Ti4Co3Ni (Amm2)

This crystal was derived from TiCo (Cmcm) by replacing 25% of the Co by Ni in an ordered pattern.

r2SCAN: meta-GGA DFT (our DFT code), gave the structure
HSE06: hybrid DFT (our DFT code), at the r2SCAN geometry
PBEsol: plane-wave DFT (our DFT code), relaxed for itself

Computing times, on virtual CPUs of a shared AMD EPYC server
Method | k-points | One run
r2SCAN (our DFT code) | 12×9×12 | 4.1 min on 1 CPU
r2SCAN (VASP) | 12×9×12 | not given
PBEsol (our DFT code) | 12×9×12 | 2.9 min on 1 CPU
r2SCAN+rVV10 (our DFT code) | 12×9×12 | 2.7 min on 1 CPU
HSE06 (our DFT code) | 10×7×10 | 1.7 min on 12 CPUs
HSEsol (our DFT code) | 10×7×10 | 92 s on 12 CPUs
One run is the wall time to compute the 8-atom cell from scratch, at fixed geometry with those k-points, plus any analysis of its bands, orbitals and charges, which differs between methods.

The properties listed below are for a state with no moment on Co or Ni. HSE06 tends to make a metal's bands too wide and its moments too large, so a GGA is often nearer to measurement. The density of states is a broadened average over interpolated bands, and can be 20% or more from the value at the Fermi level itself.

data_Ti4Co3Ni
_symmetry_space_group_name_H-M 'Amm2'
_symmetry_Int_Tables_number 38
_cell_length_a 4.027
_cell_length_b 2.977
_cell_length_c 17.558
_cell_angle_alpha 90
_cell_angle_beta 90
_cell_angle_gamma 90
loop_
_atom_site_label
_atom_site_fract_x
_atom_site_fract_y
_atom_site_fract_z
Ti1 0 0 0.938
Ti2 0.5 0 0.0611
Ti3 0 0 0.1956
Ti4 0.5 0 0.8049
Ni1 0 0 0.5602
Co1 0.5 0 0.441
Co2 0 0 0.3324
Co3 0.5 0 0.6667

At 0 K, PBEsol finds no imaginary vibration at the zone centre, though the machine-learned potential SevenNet-0 finds it unstable against strain.

Property | Method and value
Formation energy (eV/atom) | r2SCAN gives −0.315, PBEsol gives −0.407
Volume per atom (Å³) | r2SCAN gives 13.16, PBEsol gives 12.93
Bulk modulus (GPa) | PBEsol gives 184
Density of states within 0.4 eV of E_F (states/eV per atom) | r2SCAN gives 0.79, HSE06 gives 0.49, PBEsol gives 0.88
Shear modulus (GPa) | PBEsol gives 51
Debye temperature from elasticity (K) | PBEsol gives 390

It has no band gap in r2SCAN, and the states at the Fermi level are mainly Ti d and Co d. It has none in HSE06 or HSEsol either. The force field EAM has no result, as it relaxes the crystal to another structure.